Relaxed structures: LiInTa2N4

In LiInTa2N4, a fraction x of the Ta atoms was replaced by Nb. Every composition used one cell of 16 atoms with 4 of these sites, and the atoms and the lattice relaxed.

LiInTa2N4 (F222), relaxed in PBEsol (Quantum ESPRESSO):
{"group": "F222", "cell": {"a": 6.145, "b": 6.146, "c": 8.903}, "sites": [["In", "4b", 0, 0, 0.5], ["Li", "4c", 0.25, 0.25, 0.25], ["N", "8g", 0, 0, 0.2456], ["N", "8h", 0.25, 0.25, 0.5015], ["Ta", "4a", 0, 0, 0], ["Ta", "4d", 0.25, 0.25, 0.75]]}

LiInTa2N4 (F222), relaxed in PBE (CP2K):
{"group": "F222", "cell": {"a": 6.2, "b": 6.202, "c": 9.012}, "sites": [["In", "4b", 0, 0, 0.5], ["Li", "4c", 0.25, 0.25, 0.25], ["N", "8g", 0, 0, 0.2434], ["N", "8h", 0.25, 0.25, 0.5037], ["Ta", "4a", 0, 0, 0], ["Ta", "4d", 0.25, 0.25, 0.75]]}

Li2In2Ta3NbN8 (C222), relaxed in PBE (CP2K):
{"group": "C222", "cell": {"a": 6.266, "b": 8.959, "c": 6.235}, "sites": [["In", "4k", 0.25, 0.25, 0.2595], ["Li", "2a", 0, 0, 0], ["Li", "2c", 0, 0.5, 0.5], ["N", "4g", 0, 0.2444, 0], ["N", "4h", 0, 0.2381, 0.5], ["N", "8l", 0.2445, 0.01, 0.7424], ["Nb", "2b", 0, 0.5, 0], ["Ta", "2d", 0, 0, 0.5], ["Ta", "4k", 0.25, 0.25, 0.7757]]}

LiInTaNbN4 (F222), relaxed in PBEsol (Quantum ESPRESSO):
{"group": "F222", "cell": {"a": 6.147, "b": 6.15, "c": 8.927}, "sites": [["In", "4b", 0, 0, 0.5], ["Li", "4c", 0.25, 0.25, 0.25], ["N", "8g", 0, 0, 0.2464], ["N", "8h", 0.25, 0.25, 0.5037], ["Nb", "4a", 0, 0, 0], ["Ta", "4d", 0.25, 0.25, 0.75]]}

LiInTaNbN4 (F222), relaxed in PBE (CP2K):
{"group": "F222", "cell": {"a": 6.219, "b": 6.222, "c": 9.065}, "sites": [["In", "4b", 0, 0, 0.5], ["Li", "4c", 0.25, 0.25, 0.25], ["N", "8g", 0, 0, 0.2455], ["N", "8h", 0.25, 0.25, 0.5067], ["Nb", "4a", 0, 0, 0], ["Ta", "4d", 0.25, 0.25, 0.75]]}

Li2In2TaNb3N8 (C222), relaxed in PBE (CP2K):
{"group": "C222", "cell": {"a": 6.262, "b": 8.988, "c": 6.285}, "sites": [["In", "2b", 0, 0.5, 0], ["In", "2d", 0, 0, 0.5], ["Li", "4k", 0.25, 0.25, 0.2675], ["N", "4g", 0, 0.249, 0], ["N", "4h", 0, 0.2654, 0.5], ["N", "8l", 0.245, 0.4955, 0.7432], ["Nb", "2a", 0, 0, 0], ["Nb", "4k", 0.25, 0.25, 0.7754], ["Ta", "2c", 0, 0.5, 0.5]]}

LiInNb2N4 (F222), relaxed in PBEsol (Quantum ESPRESSO):
{"group": "F222", "cell": {"a": 6.157, "b": 6.159, "c": 8.896}, "sites": [["In", "4b", 0, 0, 0.5], ["Li", "4c", 0.25, 0.25, 0.25], ["N", "8g", 0, 0, 0.2454], ["N", "8h", 0.25, 0.25, 0.5015], ["Nb", "4a", 0, 0, 0], ["Nb", "4d", 0.25, 0.25, 0.75]]}

LiInNb2N4 (F222), relaxed in PBE (CP2K):
{"group": "F222", "cell": {"a": 6.246, "b": 6.25, "c": 9.041}, "sites": [["In", "4b", 0, 0, 0.5], ["Li", "4c", 0.25, 0.25, 0.25], ["N", "8g", 0, 0, 0.2443], ["N", "8h", 0.25, 0.25, 0.5026], ["Nb", "4a", 0, 0, 0], ["Nb", "4d", 0.25, 0.25, 0.75]]}
